Relaxed structures: AgTaS3

One point defect at a time was put into AgTaS3: Ag vacancy; Ta-on-Ag antisite; Ta vacancy. The perfect cell has 30 atoms. Its lattice was held, and the atoms relaxed.

AgTaS3 (Cmcm), relaxed in PBEsol:
{"group": "Cmcm", "cell": {"a": 3.334, "b": 13.942, "c": 7.701}, "sites": [["Ag", "4a", 0, 0, 0], ["S", "4c", 0, 0.1022, 0.25], ["S", "8f", 0, 0.3281, 0.0688], ["Ta", "4c", 0, 0.2626, 0.75]]}

A neutral Ag vacancy in AgTaS3 (Cmcm), 30-atom cell, relaxed in PBEsol:
{"group": "C2/m", "cell": {"a": 13.942, "b": 10.003, "c": 7.701, "beta": 90.0}, "sites": [["Ag", "2c", 0, 0, 0.5], ["Ag", "4g", 0, 0.3262, 0], ["Ag", "4h", 0, 0.3291, 0.5], ["S", "4i", 0.1033, 0, 0.7551], ["S", "4i", 0.1709, 0.5, 0.4316], ["S", "4i", 0.1718, 0.5, 0.0678], ["S", "8j", 0.1028, 0.3332, 0.7505], ["S", "8j", 0.1708, 0.1672, 0.0705], ["S", "8j", 0.1716, 0.1668, 0.4317], ["Ta", "4i", 0.239, 0.5, 0.7504], ["Ta", "8j", 0.2371, 0.1651, 0.7507]]}

A neutral Ta-on-Ag antisite in AgTaS3 (Cmcm), 30-atom cell, relaxed in PBEsol:
30
Lattice="0 0 -7.7011 -5.0016 6.9709 0 5.0016 6.9709 0" pbc="T T T"
S -3.259 9.312 -7.205
S 3.191 9.295 -7.222
Ta -0.026 0.81 -7.118
S -0.042 9.445 -7.143
S -0.054 12.662 -5.871
Ta -0.049 3.588 -5.806
S -1.676 5.511 -5.775
S 1.579 5.516 -5.778
Ta -1.759 10.681 -5.744
Ta 1.676 10.661 -5.749
S 1.636 2.308 -4.368
S 3.262 9.226 -4.4
S -0.052 9.438 -4.373
Ag -4.418 6.97 -3.882
Ag -1.384 6.954 -3.851
Ag 1.609 6.954 -3.856
S -0.057 4.469 -3.344
S 3.27 4.638 -3.305
S 1.628 11.581 -3.318
Ta -1.767 3.243 -1.955
Ta 1.679 3.27 -1.94
S -1.662 8.405 -1.925
S 1.571 8.394 -1.928
Ta -0.051 10.317 -1.907
S -0.029 1.257 -1.786
S -0.048 4.481 -0.562
S 3.265 4.635 -0.515
S 1.663 11.585 -0.526
Ag -1.656 6.85 -0.095
Ag 1.503 6.866 -0.081

A neutral Ta vacancy in AgTaS3 (Cmcm), 30-atom cell, relaxed in PBEsol:
{"group": "Amm2", "cell": {"a": 7.701, "b": 10.003, "c": 13.942}, "sites": [["Ag", "4c", 0.2979, 0, 0.689], ["Ag", "8f", 0.2849, 0.1999, 0.1782], ["S", "2a", 0, 0, 0.7667], ["S", "2b", 0.5, 0, 0.5574], ["S", "4c", 0.1361, 0, 0.0039], ["S", "4c", 0.3189, 0, 0.335], ["S", "4d", 0, 0.1657, 0.261], ["S", "4e", 0.5, 0.1634, 0.0563], ["S", "8f", 0.1817, 0.1667, 0.4905], ["S", "8f", 0.3124, 0.1696, 0.8338], ["Ta", "2a", 0, 0, 0.4], ["Ta", "4d", 0, 0.1731, 0.8968], ["Ta", "4e", 0.5, 0.1703, 0.4263]]}
